Relaxed structures: Ti2Ta3Nb2C7

The amount of B in Ti2Ta3Nb2C7 was varied, by putting it in place of one C atom (site 3 of 7) in cells of 42 and 14 atoms. In each cell the atoms and the lattice relaxed.

B substituting for C (site 3 of 7) in Ti2Ta3Nb2C7 (R3m), 4.76% B, relaxed in PBEsol (VASP):
42
Lattice="-0.0001 -5.4097 0.0014 -4.6848 2.7048 -0.0028 1.5535 -0.8969 -17.7978" pbc="T T T"
C -3.131 -1.799 -16.526
C -0.007 -1.799 -16.525
C -1.569 0.906 -16.527
Ta -1.568 -2.7 -15.234
Ta -3.131 0.004 -15.236
Ta -0.007 0.004 -15.235
C -0.007 -3.603 -13.96
C -1.568 -0.898 -13.961
C -3.13 1.807 -13.963
Nb -3.129 -1.8 -12.66
Nb -0.006 -1.8 -12.658
Nb -1.567 0.905 -12.661
C -1.568 -2.702 -11.376
C -3.128 0.004 -11.377
C -0.005 0.003 -11.376
Ti -0.005 -3.604 -10.151
Ti -1.566 -0.898 -10.153
Ti -3.128 1.806 -10.151
C -3.127 -1.803 -8.927
C -0.003 -1.8 -8.926
C -1.568 0.905 -8.928
Nb -1.547 -2.692 -7.639
Nb -3.127 -0.019 -7.64
Nb -0.023 0.013 -7.639
C -0.003 -3.605 -6.338
C -1.564 -0.9 -6.339
B -3.126 1.805 -6.335
Ti -3.126 -1.755 -5.102
Ti -0.043 -1.825 -5.1
Ti -1.523 0.879 -5.102
C -1.566 -2.706 -3.862
C -3.125 0.004 -3.864
C 0.002 -0.001 -3.862
Ta -0.001 -3.607 -2.593
Ta -1.562 -0.901 -2.594
Ta -3.124 1.804 -2.611
C -3.124 -1.805 -1.307
C 0.001 -1.802 -1.306
C -1.563 0.902 -1.307
Ta -1.562 -2.705 -0.015
Ta -3.124 0.001 -0.016
Ta 0.001 0 -0.014

B substituting for C (site 3 of 7) in Ti2Ta3Nb2C7 (R3m), 14.3% B, relaxed in PBEsol (VASP):
14
Lattice="-3.1296 0 0 1.5648 -2.7103 0 1.5648 0.9034 17.8912" pbc="T T T"
Ta 0 0 0.006
C -1.565 -0.903 1.288
Ta 0 -1.807 2.575
C 0 0 3.848
Nb -1.565 -0.903 5.146
C 0 -1.807 6.432
Ti 0 0 7.652
C -1.565 -0.903 8.883
Nb 0 -1.807 10.163
B 0 0 11.521
Ti 1.565 -0.903 12.822
C 0 -1.807 14.047
Ta 0 0 15.311
C 1.565 -0.903 16.6
